Relaxed structures: Mg2CdZnSe4

In Mg2CdZnSe4, one Se atom in 16 was replaced by S, As or I. All runs used one cell of 32 atoms, in which the atoms and the lattice relaxed.

S substituting for Se in Mg2CdZnSe4 (I-42m), 1 in 16, relaxed in r2SCAN:
32
Lattice="5.925 -5.925 0.0058 -5.9281 -5.9281 0 5.9208 0.0073 -11.7079" pbc="T T T"
Cd 5.904 -5.904 -11.669
Zn 2.967 -2.967 -11.683
Se 4.327 -7.479 -10.223
Se 1.561 -4.377 -10.232
Se 7.479 -4.327 -10.223
Se 4.377 -1.561 -10.232
Mg 5.915 -8.884 -8.781
Mg 8.884 -5.915 -8.781
Mg 2.9 -5.962 -8.714
Mg 5.962 -2.9 -8.714
Se 4.527 -10.455 -7.307
S 1.393 -7.321 -7.308
Se 7.319 -7.319 -7.309
Se 4.522 -4.522 -7.323
Cd 2.924 -8.852 -5.9
Zn 0.044 -5.972 -5.914
Zn 5.915 -5.915 -5.855
Cd 2.962 -2.962 -5.851
Se 1.397 -10.435 -4.409
Se -1.375 -7.325 -4.417
Se 4.507 -7.325 -4.409
Se 1.397 -4.553 -4.417
Mg -2.953 -5.92 -2.954
Mg -0.008 -2.976 -2.954
Mg 0.004 -8.882 -2.914
Mg 2.954 -5.932 -2.914
Se -1.566 -4.362 -1.46
Se 4.359 -4.359 -1.455
Se 1.567 -1.567 -1.49
Se 1.559 -7.487 -1.418
Zn 2.956 -2.956 0.001
Cd 0.007 -0.007 -0.01

S substituting for Se in Mg2CdZnSe4 (I-42m), 1 in 16, relaxed in PBEsol:
32
Lattice="5.8944 -5.8944 0.0054 -5.8995 -5.8995 0 5.8915 0.0079 -11.6677" pbc="T T T"
Cd 5.873 -5.873 -11.628
Zn 2.953 -2.953 -11.641
Se 4.304 -7.437 -10.2
Se 1.552 -4.358 -10.208
Se 7.437 -4.304 -10.2
Se 4.358 -1.552 -10.208
Mg 5.884 -8.838 -8.753
Mg 8.838 -5.884 -8.753
Mg 2.882 -5.934 -8.681
Mg 5.934 -2.882 -8.681
Se 4.501 -10.401 -7.272
S 1.389 -7.289 -7.267
Se 7.284 -7.284 -7.273
Se 4.497 -4.497 -7.29
Cd 2.909 -8.809 -5.88
Zn 0.045 -5.944 -5.896
Zn 5.884 -5.884 -5.835
Cd 2.948 -2.948 -5.831
Se 1.39 -10.38 -4.407
Se -1.37 -7.29 -4.415
Se 4.48 -7.289 -4.407
Se 1.391 -4.529 -4.415
Mg 0.003 -8.837 -2.902
Mg -2.939 -5.891 -2.946
Mg 2.937 -5.902 -2.902
Mg -0.009 -2.961 -2.946
Se 1.557 -1.557 -1.475
Se 1.548 -7.448 -1.399
Se -1.557 -4.342 -1.443
Se 4.338 -4.338 -1.438
Zn 2.94 -2.94 0
Cd 0.007 -0.007 -0.01

As substituting for Se in Mg2CdZnSe4 (I-42m), 1 in 16, spin-polarized, relaxed in r2SCAN:
32
Lattice="5.8738 -5.8738 -0.0093 -5.9231 -5.9231 0 5.9074 0.0157 -11.9509" pbc="T T T"
Zn 2.928 -8.851 -11.952
Cd -0.018 -5.905 -11.924
Se 4.343 -7.461 -10.488
Se 1.547 -4.317 -10.485
Se 7.461 -4.343 -10.488
Se 4.317 -1.547 -10.485
Mg 5.874 -8.841 -8.951
Mg 2.949 -5.887 -9.017
Mg 8.841 -5.874 -8.951
Mg 5.887 -2.949 -9.017
Se 7.265 -7.265 -7.471
As 1.325 -7.248 -7.513
Se 4.491 -4.491 -7.472
Se 4.486 -10.409 -7.433
Cd 2.854 -8.777 -5.997
Zn 5.878 -5.878 -5.979
Cd 2.944 -2.944 -5.971
Zn 0.045 -5.968 -5.897
Se 1.352 -10.405 -4.503
Se -1.445 -7.303 -4.462
Se 4.482 -7.275 -4.503
Se 1.38 -4.478 -4.462
Mg -0.043 -8.865 -2.992
Mg -2.985 -5.907 -2.962
Mg 2.942 -5.88 -2.992
Mg -0.016 -2.938 -2.962
Se 1.528 -7.451 -1.535
Se -1.573 -4.35 -1.487
Se 4.329 -4.329 -1.491
Se 1.546 -1.546 -1.47
Zn 2.9 -8.824 -0.033
Cd -0.008 -5.915 -0.018

As substituting for Se in Mg2CdZnSe4 (I-42m), 1 in 16, spin-polarized, relaxed in PBEsol:
32
Lattice="5.8396 -5.8396 -0.0099 -5.8884 -5.8884 0 5.8735 0.0149 -11.9256" pbc="T T T"
Zn 2.912 -8.801 -11.925
Cd -0.017 -5.871 -11.895
Se 4.324 -7.418 -10.48
Se 1.538 -4.293 -10.475
Se 7.418 -4.324 -10.48
Se 4.293 -1.538 -10.475
Mg 2.932 -5.856 -8.999
Mg 5.856 -2.932 -8.999
Mg 5.839 -8.793 -8.931
Mg 8.793 -5.839 -8.931
As 1.322 -7.21 -7.484
Se 4.461 -10.349 -7.401
Se 7.222 -7.222 -7.446
Se 4.461 -4.461 -7.443
Cd 2.84 -8.728 -5.988
Zn 5.843 -5.843 -5.967
Cd 2.923 -2.923 -5.961
Zn 0.042 -5.931 -5.884
Se 1.348 -10.344 -4.508
Se -1.442 -7.262 -4.466
Se 4.455 -7.236 -4.508
Se 1.374 -4.446 -4.466
Mg -0.044 -8.816 -2.988
Mg -2.969 -5.873 -2.951
Mg 2.927 -5.844 -2.988
Mg -0.015 -2.919 -2.951
Se 1.517 -7.406 -1.526
Se -1.563 -4.326 -1.471
Se 4.306 -4.306 -1.474
Se 1.536 -1.536 -1.451
Zn 2.882 -8.77 -0.035
Cd -0.006 -5.882 -0.02

I substituting for Se in Mg2CdZnSe4 (I-42m), 1 in 16, relaxed in r2SCAN:
32
Lattice="6.0013 -6.0013 -0.0192 -6.0425 -6.0425 0 6.041 0.0016 -11.8156" pbc="T T T"
Se 4.457 -7.636 -10.399
Se 7.636 -4.457 -10.399
Se 1.589 -4.417 -10.384
Se 4.417 -1.589 -10.384
Mg 3.163 -5.911 -9.055
Mg 5.911 -3.163 -9.055
Mg 6.035 -9.013 -8.895
Mg 9.013 -6.035 -8.895
Se 4.59 -10.633 -7.464
I 1.447 -7.49 -7.367
Se 7.418 -7.418 -7.421
Se 4.591 -4.591 -7.397
Zn 6.02 -6.02 -5.945
Cd 2.991 -2.991 -5.931
Zn -0.239 -5.804 -5.664
Cd 3.245 -9.287 -5.592
Se 1.332 -10.671 -4.418
Se -1.492 -7.455 -4.409
Se 4.629 -7.375 -4.418
Se 1.413 -4.55 -4.409
Mg -0.041 -9.039 -2.954
Mg 2.996 -6.001 -2.954
Mg -3.066 -6.046 -2.902
Mg 0.003 -2.977 -2.902
Se 1.569 -7.612 -1.533
Se -1.607 -4.436 -1.499
Se 4.406 -4.406 -1.496
Se 1.577 -1.577 -1.43
Zn 2.975 -9.018 -0.067
Cd -0.006 -6.037 -0.064
Cd 5.98 -5.98 -0.02
Zn 3.007 -3.007 -0.021

I substituting for Se in Mg2CdZnSe4 (I-42m), 1 in 16, relaxed in PBEsol:
32
Lattice="5.971 -5.971 -0.0141 -6.0041 -6.0041 0 6.0016 0.0025 -11.7779" pbc="T T T"
Se 4.434 -7.593 -10.373
Se 1.57 -4.391 -10.363
Se 7.593 -4.434 -10.373
Se 4.391 -1.57 -10.363
Mg 3.149 -5.867 -9.027
Mg 5.867 -3.149 -9.027
Mg 6.001 -8.961 -8.858
Mg 8.961 -6.001 -8.858
Se 4.56 -10.564 -7.413
Se 7.381 -7.381 -7.376
I 1.432 -7.436 -7.331
Se 4.561 -4.561 -7.346
Zn 5.989 -5.989 -5.922
Cd 2.97 -2.97 -5.907
Zn -0.217 -5.787 -5.662
Cd 3.202 -9.206 -5.601
Se 1.34 -10.605 -4.413
Se -1.478 -7.418 -4.407
Se 4.601 -7.344 -4.413
Se 1.414 -4.526 -4.407
Mg -0.032 -8.986 -2.938
Mg -3.037 -6.007 -2.895
Mg 2.982 -5.972 -2.938
Mg 0.003 -2.967 -2.895
Se 1.562 -7.566 -1.505
Se -1.592 -4.413 -1.473
Se 4.388 -4.388 -1.476
Se 1.569 -1.569 -1.419
Zn 2.963 -8.967 -0.056
Cd -0.003 -6.001 -0.052
Cd 5.954 -5.954 -0.021
Zn 2.991 -2.991 -0.021
